Computed properties of Hf2Zr2TaNbN6 (Amm2)

This crystal was modelled from HfZrNbN3 (I4mm; itself made from HfN by substitution) by replacing 50% of the Nb by Ta in an ordered pattern.

How was it computed?
Our DFT code relaxed the cell in r2SCAN, with our DFT code's soft PAW datasets, plane waves to 500 eV, Gaussian smearing of 0.1 eV. A copy was also relaxed with PBEsol (our DFT code) and the machine-learned potential MACE-MPA-0.

Computing times, on virtual CPUs of a shared Intel Xeon (Granite Rapids) server
Method | k-points | One run
r2SCAN (our DFT code) | 8×8×8 | 4.9 min on 2 CPUs
r2SCAN (VASP) | 8×8×8 | not given
PBEsol (our DFT code) | 8×8×8 | 5 min on 1 CPU
r2SCAN+SOC (our DFT code) | 8×8×8 | 11 min on 4 CPUs
MACE-MPA-0 | n/a | under 1 s on 1 CPU
One run is the wall time to compute the 12-atom cell from scratch, at fixed geometry with those k-points, plus any analysis of its bands, orbitals and charges, which differs between methods.

The density of states is a broadened average over interpolated bands, and can be 20% or more from the value at the Fermi level itself.

Where are the atoms?
The crystal is orthorhombic (Amm2). Its primitive cell in fractional coordinates:
a, b, c = 4.499, 4.499, 7.167 Å; α, β, γ = 90°, 108.29°, 90°
N 0.6721 0.5 0.3443
N 0.1729 0 0.3457
N 0.8314 0 0.6627
N 0.3341 0.5 0.6681
N 0.4953 0 0.9906
N 0.9923 0.5 0.9847
Zr 0.0093 0 0.0187
Zr 0.5092 0.5 0.0184
Ta 0.6613 0 0.3226
Nb 0.1611 0.5 0.3223
Hf 0.8301 0.5 0.6602
Hf 0.3309 0 0.6618

What does the calculation predict?
Property | Method and value
Formation energy (eV/atom) | r2SCAN gives −1.638, PBEsol gives −1.645, MACE-MPA-0 gives −1.514
Volume per atom (Å³) | r2SCAN gives 11.48, PBEsol gives 11.23, MACE-MPA-0 gives 11.68
Density of states within 0.4 eV of E_F (states/eV per atom) | r2SCAN gives 0.32, PBEsol gives 0.34

It has no band gap in r2SCAN, and the states at the Fermi level are mainly Nb d, Zr d and Ta d.

What is known of its stability?
At 0 K, MACE-MPA-0 finds it unstable, with imaginary vibration at the zone centre (down to 28i cm⁻¹).